Computed properties of MgCd3Cu6Ga2 (P3m1)

MgCd3Cu6Ga2 was modelled from Mg2Cu3Ga (P63/mmc) by replacing 75% of the Mg by Cd in an ordered pattern.

Method
We optimised the atoms and lattice with plane-wave r2SCAN in our DFT code, keeping the symmetry. We then ran the hybrid HSE06 (our DFT code) on the result. For comparison we relaxed it with the machine-learned potential SevenNet-l3i5.

Computing times, on virtual CPUs of a shared AMD EPYC server
Method | k-points | One run
r2SCAN (our DFT code) | 8×8×5 | 2.5 min on 1 CPU
r2SCAN (GPAW) | 8×8×5 | not given
r2SCAN+D4 (our DFT code) | 8×8×5 | 2.4 min on 4 CPUs
HSE06 (our DFT code) | 8×8×5 | 1.7 min on 16 CPUs
SevenNet-l3i5 | n/a | 1.1 s on 1 CPU
One run is the wall time to compute the 12-atom cell from scratch, at fixed geometry with those k-points, plus any analysis of its bands, orbitals and charges, which differs between methods.

HSE06 tends to make a metal's bands too wide and its moments too large, so a GGA is often nearer to measurement. The density of states is a broadened average over interpolated bands, and can be 20% or more from the value at the Fermi level itself.

Structure
Trigonal, P3m1 (No. 156), with a = 5.096 Å, c = 7.852 Å
Mg 1b (1/3, 2/3, 0.063)
Cd 1c (2/3, 1/3, 0.939), 1c (2/3, 1/3, 0.564), 1b (1/3, 2/3, 0.434)
Cu 3d (0.3408, 0.1704, 0.249), 3d (0.1711, 0.3423, 0.751)
Ga 1a (0, 0, 0.999), 1a (0, 0, 0.500)

Properties
Property | Method and value
Formation energy (eV/atom) | r2SCAN gives −0.123, SevenNet-l3i5 gives −0.105
Volume per atom (Å³) | r2SCAN gives 14.72, SevenNet-l3i5 gives 15.24
Bulk modulus (GPa) | SevenNet-l3i5 gives 103
Density of states within 0.4 eV of E_F (states/eV per atom) | r2SCAN gives 0.20, HSE06 gives 0.16

It has no band gap in r2SCAN. It has none in HSE06 either.

Stability
At 0 K, SevenNet-l3i5 finds no imaginary vibration in a supercell of 48 atoms. Its r2SCAN energy of mixing from Mg2Cu3Ga and Cd2Cu3Ga in the P63/mmc structure is −7 meV/atom.